Relaxed structures: SnGeO4

Films of SnGeO4 with (010) faces were cut to different thicknesses. Each has the bulk's composition, and bare surfaces. Indices refer to the conventional cell of the ordered crystal (Cmmm). On the tetragonal axes of the simpler crystal in which Ge and Sn aren't told apart, (010) is of the type {110}. The in-plane lattice was held at the bulk's, and all atoms relaxed.

The (010) surface of SnGeO4 (Cmmm), 6.6 Å film, relaxed in PBE (GPAW):
12
Lattice="3.0769 0 0 0 6.5239 0 0 0 18.7519" pbc="T T F"
O 0 0 6.325
Ge 1.538 0 7.369
O 1.538 1.975 7.525
O 1.538 4.549 7.525
Sn 0 3.262 7.963
O 0 0 8.79
O 0 3.262 9.962
Sn 0 0 10.789
O 1.538 1.287 11.227
O 1.538 5.237 11.227
Ge 1.538 3.262 11.383
O 0 3.262 12.427

The (010) surface of SnGeO4 (Cmmm), 10.0 Å film, relaxed in PBE (GPAW):
18
Lattice="3.0769 0 0 0 6.5239 0 0 0 22.0744" pbc="T T F"
O 0 0 6.473
Ge 1.538 0 7.541
O 1.538 1.981 7.502
O 1.538 4.543 7.502
Sn 0 3.262 7.813
O 0 0 8.936
O 0 3.262 9.829
Sn 0 0 11.037
O 1.538 1.383 11.037
Ge 1.538 3.262 11.037
O 1.538 5.141 11.037
O 0 3.262 12.246
O 0 0 13.138
Sn 0 3.262 14.262
Ge 1.538 0 14.533
O 1.538 1.981 14.572
O 1.538 4.543 14.572
O 0 0 15.601

The (010) surface of SnGeO4 (Cmmm), 13.3 Å film, relaxed in PBE (GPAW):
24
Lattice="3.0769 0 0 0 6.5239 0 0 0 25.3969" pbc="T T F"
O 0 0 6.399
Ge 1.538 0 7.462
O 1.538 1.981 7.52
O 1.538 4.543 7.52
Sn 0 3.262 7.884
O 0 0 8.857
O 0 3.262 9.898
Sn 0 0 10.914
O 1.538 1.359 11.042
O 1.538 5.165 11.042
Ge 1.538 3.262 11.161
O 0 3.262 12.332
O 0 0 13.065
Ge 1.538 0 14.236
O 1.538 1.903 14.355
O 1.538 4.621 14.355
Sn 0 3.262 14.483
O 0 0 15.499
O 0 3.262 16.54
Sn 0 0 17.513
O 1.538 1.281 17.877
Ge 1.538 3.262 17.935
O 1.538 5.243 17.877
O 0 3.262 18.998
